Relaxed structures: SrCaTi2O6

Films of SrCaTi2O6 with (100) faces were cut to different thicknesses. Each has the bulk's composition, and bare surfaces. The in-plane lattice was held at the bulk's, and all atoms relaxed.

The (100) surface of SrCaTi2O6 (I-42m), 5.4 Å film, relaxed in PBEsol (VASP):
20
Lattice="7.8137 0 0 0 5.4126 0 0 0 17.8986" pbc="T T F"
O 5.978 1.452 6.678
O 1.836 3.961 6.678
Sr 3.907 2.706 7.241
Ca 0 2.706 7.462
O 3.907 0 7.889
Ti 5.887 0.215 7.939
Ti 1.927 5.198 7.939
O 0 0 8.029
O 1.917 1.725 8.274
O 5.897 3.688 8.274
O 5.824 0.981 9.625
O 1.99 4.431 9.625
O 3.907 2.706 9.87
Ti 1.98 2.492 9.959
O 0 2.706 10.01
Ti 5.834 2.921 9.959
Ca 3.907 0 10.436
Sr 0 0 10.658
O 2.071 1.255 11.22
O 5.742 4.158 11.22

The (100) surface of SrCaTi2O6 (I-42m), 8.1 Å film, relaxed in PBEsol (VASP):
30
Lattice="7.8137 0 0 0 5.4126 0 0 0 20.6049" pbc="T T F"
O 5.972 1.636 6.637
O 1.842 3.777 6.637
O 3.907 0 7.532
Sr 3.907 2.706 7.516
Ca 0 2.706 7.638
O 0 0 7.672
Ti 5.87 0.211 7.669
Ti 1.944 5.202 7.669
O 1.911 1.67 8.638
O 5.903 3.743 8.638
O 5.767 1.05 9.291
O 2.046 4.363 9.291
Sr 0 0 10.302
Ca 3.907 0 10.302
O 0 2.706 10.302
Ti 1.969 2.706 10.302
O 3.907 2.706 10.302
Ti 5.845 2.706 10.302
O 2.046 1.05 11.314
O 5.767 4.363 11.314
O 5.903 1.67 11.967
O 1.911 3.743 11.967
O 0 0 12.933
Ti 1.944 0.211 12.936
Ti 5.87 5.202 12.936
Ca 0 2.706 12.967
O 3.907 0 13.073
Sr 3.907 2.706 13.089
O 1.842 1.636 13.968
O 5.972 3.777 13.968

The (100) surface of SrCaTi2O6 (I-42m), 10.8 Å film, relaxed in PBEsol (VASP):
40
Lattice="7.8137 0 0 0 5.4126 0 0 0 23.3113" pbc="T T F"
O 5.982 1.661 6.632
O 1.831 3.752 6.632
O 3.907 0 7.493
Sr 3.907 2.706 7.48
Ca 0 2.706 7.623
O 0 0 7.691
Ti 5.865 0.244 7.676
Ti 1.948 5.169 7.676
O 1.924 1.654 8.617
O 5.889 3.759 8.617
O 5.752 1.066 9.29
O 2.062 4.347 9.29
Sr 0 0 10.338
Ti 1.968 2.586 10.251
O 0 2.706 10.263
O 3.907 2.706 10.296
Ti 5.846 2.826 10.251
Ca 3.907 0 10.366
O 2.028 1.094 11.384
O 5.786 4.319 11.384
O 5.935 1.613 11.927
O 1.879 3.8 11.927
Ca 0 2.706 12.946
O 0 0 13.015
O 3.907 0 13.049
Sr 3.907 2.706 12.974
Ti 5.874 0.12 13.06
Ti 1.939 5.293 13.06
O 1.845 1.641 14.021
O 5.969 3.772 14.021
O 5.831 1.053 14.694
O 1.982 4.36 14.694
Ti 1.959 2.462 15.635
O 3.907 2.706 15.621
Ti 5.855 2.95 15.635
Ca 3.907 0 15.688
Sr 0 0 15.832
O 0 2.706 15.818
O 2.076 1.045 16.679
O 5.738 4.367 16.679
